RhPtAg (P2/c)

RhPtAg was built from Pt2Ag (P-3m1) by making a 2 + 2 superlattice of Pt and Rh (11-20) planes ({110} on the underlying cubic axes).

Method
We optimised the atoms and lattice with plane-wave r2SCAN in our DFT code, keeping the symmetry. For comparison we relaxed it with PBEsol (our DFT code) and the machine-learned potential MACE-MPA-0.

Computing times, on virtual CPUs of a shared AMD EPYC server
Method | k-points | One run
r2SCAN (our DFT code) | 6×5×4 | 1.8 min on 1 CPU
PBEsol (our DFT code) | 6×5×4 | 67 s on 1 CPU
rMS-RPBEl (VASP) | 6×5×4 | not given
MACE-MPA-0 | n/a | under 1 s on 1 CPU
One run is the wall time to compute the 12-atom cell from scratch, at fixed geometry with those k-points, plus any analysis of its bands, orbitals and charges, which differs between methods.

The density of states is a broadened average over interpolated bands, and can be 20% or more from the value at the Fermi level itself.

Structure
Monoclinic, P2/c (No. 13), with a = 6.975 Å, b = 5.511 Å, c = 4.775 Å, β = 90.0°
Ag 2e (0, 0.123, 1/4), 2e (0, 0.627, 1/4)
Rh 4g (0.653, 0.122, 0.586)
Pt 4g (0.664, 0.373, 0.083)

Stability
At 0 K, PBEsol finds no imaginary vibration at the zone centre. In r2SCAN it is unstable against its elements.

Properties
Property | Method and value
Formation energy (eV/atom) | r2SCAN gives 0.073, PBEsol gives 0.082, MACE-MPA-0 gives 0.075
Volume per atom (Å³) | r2SCAN gives 15.29, PBEsol gives 14.95, MACE-MPA-0 gives 15.78
Bulk modulus (GPa) | r2SCAN gives 199, PBEsol gives 217, MACE-MPA-0 gives 171
Density of states within 0.4 eV of E_F (states/eV per atom) | r2SCAN gives 1.13, PBEsol gives 1.17
Shear modulus (GPa) | r2SCAN gives 69, PBEsol gives 78, MACE-MPA-0 gives 63
Debye temperature from elasticity (K) | r2SCAN gives 291, PBEsol gives 308, MACE-MPA-0 gives 280

It has no band gap in r2SCAN, and the states at the Fermi level are mainly Rh d and Pt d.